Relaxed structures: MgAu8Al2

One point defect at a time was put into MgAu8Al2: Mg-on-Al antisite; Au vacancy (13-fold site). The perfect cell has 33 atoms. Its lattice was held, and the atoms relaxed.

A neutral Mg-on-Al antisite in MgAu8Al2 (P-1), 33-atom cell, relaxed in r2SCAN:
33
Lattice="2.802 -2.7552 6.6229 -2.9002 3.2671 6.5986 -8.8731 -5.857 0.0293" pbc="T T T"
Au -3.177 -2.163 0.264
Al -6.485 -3.024 2.149
Au -8.87 -4.103 2.285
Au -4.044 -4.131 2.266
Au 0.108 -1.33 2.437
Au -2.308 -1.618 3.984
Au -7.033 -1.409 4.155
Au -6.884 -4.386 4.409
Al -4.457 -5.485 4.549
Mg -0.505 0.244 4.502
Au -9.391 -2.831 5.014
Au 0.289 -2.841 5.024
Au -4.551 -2.845 5.112
Au -3.601 -0.378 6.257
Au -7.666 -6.37 6.428
Mg -2.044 -2.687 6.584
Mg -7.014 -2.717 6.667
Au -5.254 -4.889 6.948
Au -1.137 1.071 6.949
Au -4.459 -2.46 8.158
Au 0.451 -2.545 8.321
Au -9.334 -2.375 8.278
Al -4.512 0.105 8.635
Al -8.484 -5.732 8.796
Au -2.063 -0.963 8.82
Au -1.948 -3.932 9.1
Au -6.74 -3.874 9.205
Au -9.162 -4.025 10.716
Au -4.91 -1.247 10.95
Au -0.123 -1.143 10.987
Al -2.474 -2.299 11.105
Au -5.774 -3.15 12.965
Mg -8.958 -5.337 13.245

A neutral Mg-on-Al antisite in MgAu8Al2 (P-1), 33-atom cell, relaxed in PBEsol:
33
Lattice="2.7989 -2.6408 6.6223 -2.8631 3.2282 6.6239 -8.8753 -5.7694 -0.0303" pbc="T T T"
Au -3.193 -2.147 0.231
Al -6.487 -2.943 2.098
Au -8.848 -4.05 2.227
Au -4.034 -4.055 2.237
Au 0.153 -1.289 2.461
Au -4.707 -1.174 2.479
Au -2.313 -1.518 3.996
Au -6.878 -4.279 4.351
Al -4.449 -5.38 4.511
Mg -0.454 0.258 4.521
Au -9.409 -2.738 4.96
Au 0.273 -2.738 5.007
Au -4.585 -2.713 5.064
Au -3.573 -0.338 6.315
Au -7.634 -6.21 6.392
Mg -7.015 -2.66 6.627
Mg -2.054 -2.613 6.577
Mg -2.873 3.199 6.612
Au -5.249 -4.75 6.882
Au -1.132 1.084 6.937
Au -4.407 -2.395 8.179
Au 0.479 -2.46 8.298
Au -9.266 -2.333 8.268
Al -8.477 -5.567 8.739
Al -4.487 0.186 8.665
Au -2.03 -0.903 8.842
Au -6.7 -3.77 9.173
Au -4.257 -4.002 10.728
Au -9.145 -3.913 10.684
Au -4.883 -1.15 10.947
Au -0.097 -1.083 10.975
Al -2.437 -2.233 11.125
Au -5.724 -3.008 12.97

A neutral Au vacancy (13-fold site) in MgAu8Al2 (P-1), 33-atom cell, relaxed in r2SCAN:
32
Lattice="2.802 -2.7552 6.6229 -2.9002 3.2671 6.5986 -8.8731 -5.857 0.0293" pbc="T T T"
Au -3.168 -2.228 0.302
Al -6.494 -3.039 2.124
Au -4.05 -4.163 2.28
Au 0.095 -1.218 2.449
Au -4.697 -1.23 2.512
Au -2.192 -1.477 4.076
Au -6.923 -4.349 4.388
Au -2.781 1.605 4.391
Al -4.464 -5.531 4.53
Al -0.469 0.421 4.492
Au 0.379 -2.961 5.032
Au -4.486 -2.907 5.047
Au -7.773 -6.334 6.33
Au -3.672 -0.479 6.324
Mg -5.904 -8.436 6.619
Mg -6.952 -2.668 6.626
Mg -2.018 -2.718 6.619
Au -1.274 1.082 6.845
Au -5.289 -4.939 6.927
Au -4.452 -2.524 8.214
Au 0.421 -2.5 8.188
Au -9.315 -2.427 8.223
Al -8.589 -5.696 8.726
Al -4.501 0.124 8.724
Au -2.083 -0.994 8.91
Au -6.169 -6.748 9.043
Au -6.773 -3.903 9.181
Au -9.152 -4.073 10.71
Au -4.291 -4.174 10.762
Au -4.888 -1.259 10.987
Al -2.446 -2.37 11.14
Au -5.837 -3.236 12.925

A neutral Au vacancy (13-fold site) in MgAu8Al2 (P-1), 33-atom cell, relaxed in PBEsol:
32
Lattice="2.7989 -2.6408 6.6223 -2.8631 3.2282 6.6239 -8.8753 -5.7694 -0.0303" pbc="T T T"
Au -3.213 -2.21 0.241
Al -6.496 -2.952 2.086
Au -4.039 -4.086 2.258
Au -4.658 -1.217 2.502
Au 0.125 -1.175 2.468
Au -2.219 -1.388 4.059
Au -6.915 -4.264 4.341
Au -2.792 1.576 4.421
Al -4.461 -5.428 4.492
Al -0.447 0.433 4.526
Au -4.523 -2.787 5.004
Au 0.332 -2.836 4.982
Au -7.752 -6.207 6.302
Au -3.654 -0.434 6.357
Mg -5.803 -8.179 6.539
Mg -6.915 -2.582 6.6
Mg -1.995 -2.597 6.609
Au -5.301 -4.812 6.867
Au -1.272 1.064 6.868
Au -4.395 -2.465 8.224
Au 0.476 -2.45 8.183
Au -9.234 -2.392 8.224
Al -8.567 -5.566 8.683
Al -4.489 0.209 8.721
Au -2.057 -0.919 8.932
Au -6.139 -6.607 8.974
Au -6.738 -3.809 9.157
Au -9.145 -3.955 10.659
Au -4.336 -4.024 10.722
Au -4.881 -1.149 10.978
Al -2.436 -2.301 11.139
Au -5.79 -3.078 12.942
